Relaxed structures: Ba5YO6

In Ba5YO6, every O atom was replaced by C or N. Each began in the structure of Ba5YO6, and the atoms and the lattice relaxed within its symmetry.

Ba5YC6 (C2/m), held on the lattice of Ba5YO6, relaxed in PBEsol (Quantum ESPRESSO) (doubtful):
{"group": "C2/m", "cell": {"a": 6.571, "b": 11.397, "c": 6.525, "beta": 109.45}, "sites": [["Ba", "2a", 0, 0, 0], ["Ba", "4g", 0, 0.3295, 0], ["Ba", "4h", 0, 0.1677, 0.5], ["C", "4i", 0.2143, 0.5, 0.2807], ["C", "8j", 0.2194, 0.3532, 0.7343], ["Y", "2d", 0, 0.5, 0.5]]}
